Relaxed structures: La5CoSn

In La5CoSn, a fraction x of the Sn atoms was replaced by In. Every composition used one cell of 14 atoms with 2 of these sites, and the atoms and the lattice relaxed.

La5CoSn (P4/mmm), relaxed in SG4 (VASP):
{"group": "P4/mmm", "cell": {"a": 4.9, "c": 8.133}, "sites": [["Co", "1b", 0, 0, 0.5], ["La", "1a", 0, 0, 0], ["La", "4i", 0, 0.5, 0.3026], ["Sn", "1c", 0.5, 0.5, 0]]}

La10Co2InSn (I4/mmm), unstable to distortion according to a learned potential, relaxed in PBEsol (VASP):
{"group": "I4/mmm", "cell": {"a": 6.929, "c": 16.341}, "sites": [["Co", "4d", 0, 0.5, 0.25], ["In", "2a", 0, 0, 0], ["La", "4c", 0, 0.5, 0], ["La", "16m", 0.2487, 0.2487, 0.3477], ["Sn", "2b", 0, 0, 0.5]]}

La10Co2InSn (I4/mmm), unstable to distortion according to a learned potential, relaxed in SG4 (VASP):
{"group": "I4/mmm", "cell": {"a": 6.934, "c": 16.316}, "sites": [["Co", "4d", 0, 0.5, 0.25], ["In", "2a", 0, 0, 0], ["La", "4c", 0, 0.5, 0], ["La", "16m", 0.2485, 0.2485, 0.3477], ["Sn", "2b", 0, 0, 0.5]]}

La5CoIn (P4/mmm), relaxed in r2SCAN (VASP):
{"group": "P4/mmm", "cell": {"a": 5.016, "c": 8.318}, "sites": [["Co", "1b", 0, 0, 0.5], ["In", "1c", 0.5, 0.5, 0], ["La", "1a", 0, 0, 0], ["La", "4i", 0, 0.5, 0.3096]]}

La5CoIn (P4/mmm), relaxed in PBEsol (VASP):
{"group": "P4/mmm", "cell": {"a": 4.914, "c": 8.153}, "sites": [["Co", "1b", 0, 0, 0.5], ["In", "1c", 0.5, 0.5, 0], ["La", "1a", 0, 0, 0], ["La", "4i", 0, 0.5, 0.3063]]}

La5CoIn (P4/mmm), relaxed in SG4 (VASP):
{"group": "P4/mmm", "cell": {"a": 4.917, "c": 8.148}, "sites": [["Co", "1b", 0, 0, 0.5], ["In", "1c", 0.5, 0.5, 0], ["La", "1a", 0, 0, 0], ["La", "4i", 0, 0.5, 0.3066]]}
